Computed properties of Sc4RhPt2Pd (R-3m)

The starting structure is a calculated one from the Alexandria database (agm004790705).

Method
VASP relaxed the cell in r2SCAN, with PBE PAW potentials (Sc_sv, Rh_pv, Pd, Pt), a 450 eV cutoff, Gaussian smearing of 0.1 eV. A copy was also relaxed with PBEsol (VASP) and the machine-learned potential MACE-MPA-0.

Computing times, on virtual CPUs of a shared Intel Xeon server
Method | k-points | One run
r2SCAN (VASP) | 10×10×10 | not given
r2SCAN (GPAW) | 10×10×10 | 2.7 h on 8 CPUs
PBEsol (VASP) | 10×10×10 | not given
mBEEF (VASP) | 10×10×10 | not given
MACE-MPA-0 | n/a | under 1 s on 1 CPU
One run is the wall time to compute the 8-atom cell from scratch, at fixed geometry with those k-points, plus any analysis of its bands, orbitals and charges, which differs between methods.

The density of states is a broadened average over interpolated bands, and can be 20% or more from the value at the Fermi level itself.

Properties
Formation energy (eV/atom): r2SCAN gives −1.175, PBEsol gives −1.080, MACE-MPA-0 gives −1.108
Volume per atom (Å³): r2SCAN gives 17.52, PBEsol gives 17.07, MACE-MPA-0 gives 17.66
Bulk modulus (GPa): MACE-MPA-0 gives 126
Density of states at E_F (states/eV per atom): r2SCAN gives 0.53, PBEsol gives 0.61

It has no band gap in r2SCAN.

Stability
At 0 K, MACE-MPA-0 finds no imaginary vibration in a supercell of 64 atoms.

Structure
Trigonal, R-3m (No. 166, hexagonal axes), with a = 4.627 Å, c = 22.676 Å
Sc 6c (0, 0, 0.1237), 6c (0, 0, 0.3739)
Rh 3a (0, 0, 0)
Pd 3b (0, 0, 1/2)
Pt 6c (0, 0, 0.2503)